Relaxed structures: Sr2CaWN4

In Sr2CaWN4, one W atom in 4 was replaced by Nb or Ta. All runs used one cell of 32 atoms, in which the atoms and the lattice relaxed.

Sr2CaWN4 (Pmn21), relaxed in r2SCAN:
{"group": "Pmn2_1", "cell": {"a": 7.67, "b": 6.86, "c": 5.638}, "sites": [["Ca", "2a", 0, 0.3563, 0.5035], ["N", "2a", 0, 0.4103, 0.9218], ["N", "2a", 0, 0.6605, 0.3541], ["N", "4b", 0.2099, 0.8042, 0.9519], ["Sr", "4b", 0.2443, 0.1762, 0.9959], ["W", "2a", 0, 0.6704, 0.0275]]}

Sr2CaWN4 (Pmn21), relaxed in r2SCAN+D3(BJ):
{"group": "Pmn2_1", "cell": {"a": 7.641, "b": 6.863, "c": 5.579}, "sites": [["Ca", "2a", 0, 0.3566, 0.5012], ["N", "2a", 0, 0.4098, 0.9238], ["N", "2a", 0, 0.6615, 0.3569], ["N", "4b", 0.2107, 0.8041, 0.9525], ["Sr", "4b", 0.2436, 0.1749, 0.9941], ["W", "2a", 0, 0.6703, 0.0274]]}

Nb substituting for W in Sr2CaWN4 (Pmn21), 1 in 4, spin-polarized, relaxed in r2SCAN:
32
Lattice="0 -6.8751 -5.657 0 6.8658 -5.6456 7.6982 0.0046 5.6513" pbc="T T T"
N 0 2.311 -9.265
Ca 0 -2.435 -8.53
Sr 1.974 1.211 -8.483
N 3.835 -2.337 -6.481
N 0 -2.762 -6.161
N 0 4.06 -6.031
N 1.613 1.347 -5.899
Sr 1.878 -1.204 -5.674
Sr 5.792 -1.207 -5.686
Ca 3.833 2.444 -5.62
Nb 0 -4.63 -5.508
W 0 2.26 -5.47
N 0 2.311 -3.63
N 3.856 -4.052 -3.268
N 3.842 2.818 -3.262
N 2.233 -1.367 -3.099
N 5.454 -1.344 -3.116
N 2.245 5.527 -3.11
Sr 1.983 1.193 -2.861
Ca 0 -2.471 -2.774
Sr 5.724 1.216 -2.832
W 3.852 -2.27 -2.674
W 3.846 4.601 -2.668
N 3.863 -2.332 -0.83
N 5.997 -5.541 -0.297
N 1.701 1.329 -0.291
N 6.086 1.352 -0.248
Sr 1.906 -1.203 -0.035
Sr 5.82 -1.199 -0.023
Ca 3.866 2.449 0.032
N 5.465 -1.362 2.552
Sr 5.716 1.198 2.791

Nb substituting for W in Sr2CaWN4 (Pmn21), 1 in 4, spin-polarized, relaxed in PBEsol (doubtful):
32
Lattice="0 -6.831 -5.5596 0 6.8284 -5.5564 7.6756 0.0013 5.558" pbc="T T T"
N 0 2.293 -9.097
Sr 1.961 1.199 -8.37
Ca 0 -2.413 -8.334
N 3.838 -2.316 -6.348
N 0 -2.704 -6.006
N 0 4.054 -5.962
N 1.615 1.348 -5.811
Sr 1.878 -1.191 -5.593
Sr 5.791 -1.191 -5.593
Ca 3.837 2.417 -5.549
Nb 0 -4.579 -5.437
W 0 2.259 -5.395
N 0 2.307 -3.552
N 3.842 -4.05 -3.204
N 3.834 2.78 -3.203
N 2.221 -1.352 -3.048
N 5.447 -1.338 -3.048
N 2.228 5.491 -3.046
Ca 0 -2.443 -2.777
Sr 1.973 1.186 -2.81
Sr 5.715 1.201 -2.812
W 3.837 -2.259 -2.631
W 3.838 4.57 -2.629
N 3.838 -2.315 -0.79
N 5.974 -5.516 -0.281
N 1.701 1.314 -0.279
N 6.061 1.349 -0.253
Sr 1.884 -1.19 -0.035
Sr 5.798 -1.19 -0.035
Ca 3.838 2.418 0.009
N 5.455 -1.351 2.51
Sr 5.703 1.188 2.748

Nb substituting for W in Sr2CaWN4 (Pmn21), 1 in 4, spin-polarized, relaxed in r2SCAN+D3(BJ):
32
Lattice="0 -6.8791 -5.5923 0 6.8704 -5.5816 7.6711 0.0044 5.5869" pbc="T T T"
N 0 2.306 -9.146
Ca 0 -2.438 -8.445
Sr 1.972 1.204 -8.4
N 3.823 -2.331 -6.391
N 0 -2.757 -6.077
N 0 4.066 -5.95
N 1.613 1.349 -5.828
Sr 1.866 -1.193 -5.622
Sr 5.779 -1.199 -5.631
Ca 3.82 2.448 -5.57
Nb 0 -4.632 -5.451
W 0 2.262 -5.408
N 0 2.306 -3.572
N 3.843 -4.059 -3.219
N 3.828 2.816 -3.213
N 2.219 -1.368 -3.06
N 5.441 -1.345 -3.074
N 2.23 5.53 -3.068
Ca 0 -2.474 -2.757
Sr 1.982 1.184 -2.838
Sr 5.699 1.208 -2.813
W 3.839 -2.272 -2.644
W 3.833 4.603 -2.639
N 3.848 -2.327 -0.804
N 5.97 -5.546 -0.287
N 1.701 1.329 -0.282
N 6.058 1.354 -0.241
Sr 1.892 -1.195 -0.044
Sr 5.805 -1.189 -0.035
Ca 3.852 2.452 0.017
N 5.452 -1.364 2.527
Sr 5.689 1.189 2.749

Nb substituting for W in Sr2CaWN4 (Pmn21), 1 in 4, spin-polarized, relaxed in HSE06:
32
Lattice="0 -6.8528 -5.6898 0 6.8495 -5.6857 7.6582 0.0016 5.6877" pbc="T T T"
N 0 2.31 -9.338
Ca 0 -2.428 -8.624
Sr 1.963 1.216 -8.53
N 3.803 -2.318 -6.535
N 0 -2.76 -6.23
N 0 4.043 -6.054
N 1.602 1.34 -5.951
Sr 1.87 -1.187 -5.694
Sr 5.753 -1.204 -5.713
Ca 3.815 2.453 -5.643
Nb 0 -4.646 -5.528
W 0 2.247 -5.504
N 0 2.289 -3.67
N 3.839 -4.031 -3.288
N 3.819 2.821 -3.286
N 5.423 -1.336 -3.151
N 2.225 -1.359 -3.125
N 2.235 5.516 -3.149
Sr 1.969 1.195 -2.858
Ca 0 -2.477 -2.756
Sr 5.695 1.218 -2.843
W 3.837 -2.258 -2.688
W 3.821 4.593 -2.686
N 3.855 -2.317 -0.848
N 5.98 -5.525 -0.301
N 1.678 1.326 -0.299
N 6.056 1.341 -0.263
Sr 1.905 -1.202 -0.026
Sr 5.788 -1.185 -0.006
Ca 3.843 2.455 0.044
N 5.433 -1.358 2.563
Sr 5.689 1.197 2.829

Ta substituting for W in Sr2CaWN4 (Pmn21), 1 in 4, spin-polarized, relaxed in r2SCAN:
32
Lattice="0 -6.8655 -5.6723 0 6.8557 -5.6602 7.6921 0.0049 5.6662" pbc="T T T"
N 0 2.307 -9.289
Ca 0 -2.429 -8.547
Sr 1.97 1.212 -8.494
N 3.833 -2.335 -6.503
N 0 -2.767 -6.179
N 0 4.054 -6.05
N 1.612 1.343 -5.912
Sr 1.877 -1.207 -5.685
Sr 5.788 -1.205 -5.698
Ca 3.833 2.439 -5.631
Ta 0 -4.624 -5.525
W 0 2.257 -5.483
N 0 2.311 -3.644
N 3.852 -4.046 -3.282
N 3.84 2.814 -3.276
N 2.231 -1.364 -3.11
N 5.45 -1.34 -3.125
N 2.242 5.521 -3.119
Sr 1.98 1.192 -2.87
Ca 0 -2.468 -2.777
Sr 5.722 1.217 -2.828
W 3.849 -2.266 -2.681
W 3.843 4.594 -2.675
N 3.859 -2.33 -0.837
N 5.999 -5.531 -0.309
N 1.693 1.33 -0.303
N 6.08 1.348 -0.245
Sr 1.904 -1.2 -0.031
Sr 5.816 -1.202 -0.018
Ca 3.859 2.444 0.035
N 5.461 -1.359 2.556
Sr 5.712 1.197 2.797

Ta substituting for W in Sr2CaWN4 (Pmn21), 1 in 4, spin-polarized, relaxed in PBEsol:
32
Lattice="0 -6.8223 -5.5791 0 6.8192 -5.5754 7.6676 0.0015 5.5773" pbc="T T T"
N 0 2.29 -9.127
Ca 0 -2.407 -8.364
Sr 1.958 1.2 -8.385
N 3.833 -2.315 -6.375
N 0 -2.706 -6.037
N 0 4.049 -5.983
N 1.614 1.343 -5.829
Sr 1.876 -1.193 -5.607
Sr 5.783 -1.19 -5.608
Ca 3.836 2.413 -5.563
Ta 0 -4.576 -5.456
W 0 2.255 -5.411
N 0 2.306 -3.569
N 3.837 -4.043 -3.221
N 3.831 2.777 -3.219
N 2.217 -1.35 -3.061
N 5.441 -1.334 -3.062
N 2.226 5.487 -3.06
Ca 0 -2.44 -2.776
Sr 1.97 1.185 -2.821
Sr 5.709 1.201 -2.808
W 3.834 -2.256 -2.64
W 3.834 4.565 -2.638
N 3.835 -2.314 -0.798
N 5.972 -5.507 -0.294
N 1.695 1.314 -0.292
N 6.053 1.345 -0.251
Sr 1.884 -1.188 -0.031
Sr 5.792 -1.192 -0.03
Ca 3.832 2.415 0.014
N 5.45 -1.349 2.516
Sr 5.697 1.186 2.756

Ta substituting for W in Sr2CaWN4 (Pmn21), 1 in 4, spin-polarized, relaxed in r2SCAN+D3(BJ):
32
Lattice="0 -6.8669 -5.6105 0 6.8575 -5.599 7.6661 0.0047 5.6048" pbc="T T T"
N 0 2.304 -9.175
Ca 0 -2.431 -8.468
Sr 1.968 1.204 -8.414
N 3.821 -2.33 -6.416
N 0 -2.762 -6.103
N 0 4.059 -5.972
N 1.612 1.344 -5.845
Sr 1.865 -1.198 -5.635
Sr 5.774 -1.196 -5.644
Ca 3.82 2.44 -5.583
Ta 0 -4.623 -5.469
W 0 2.258 -5.424
N 0 2.304 -3.588
N 3.839 -4.051 -3.235
N 3.827 2.811 -3.23
N 2.217 -1.365 -3.072
N 5.437 -1.34 -3.086
N 2.229 5.522 -3.08
Ca 0 -2.469 -2.758
Sr 1.98 1.183 -2.847
Sr 5.698 1.209 -2.809
W 3.836 -2.267 -2.653
W 3.83 4.595 -2.647
N 3.845 -2.325 -0.812
N 5.973 -5.533 -0.299
N 1.694 1.329 -0.294
N 6.054 1.349 -0.24
Sr 1.892 -1.192 -0.04
Sr 5.801 -1.193 -0.03
Ca 3.846 2.445 0.022
N 5.449 -1.361 2.533
Sr 5.687 1.188 2.757

Ta substituting for W in Sr2CaWN4 (Pmn21), 1 in 4, spin-polarized, relaxed in HSE06:
32
Lattice="0 -6.8389 -5.7073 0 6.833 -5.6998 7.6625 0.003 5.7036" pbc="T T T"
N 0 2.303 -9.357
Ca 0 -2.422 -8.631
Sr 1.961 1.216 -8.539
N 3.81 -2.318 -6.559
N 0 -2.766 -6.245
N 0 4.036 -6.076
N 1.602 1.334 -5.961
Sr 1.873 -1.197 -5.707
Sr 5.756 -1.204 -5.725
Ca 3.817 2.442 -5.656
Ta 0 -4.627 -5.548
W 0 2.243 -5.516
N 0 2.29 -3.683
N 3.839 -4.022 -3.305
N 3.824 2.813 -3.301
N 5.424 -1.331 -3.16
N 2.238 5.505 -3.156
N 2.228 -1.356 -3.138
Sr 1.971 1.194 -2.875
Ca 0 -2.468 -2.763
Sr 5.701 1.219 -2.835
W 3.837 -2.253 -2.697
W 3.825 4.583 -2.694
N 3.852 -2.315 -0.856
N 5.982 -5.512 -0.318
N 1.68 1.324 -0.314
N 6.061 1.337 -0.257
Sr 1.907 -1.201 -0.021
Sr 5.789 -1.194 -0.003
Ca 3.846 2.445 0.048
N 5.435 -1.353 2.566
Sr 5.692 1.197 2.829
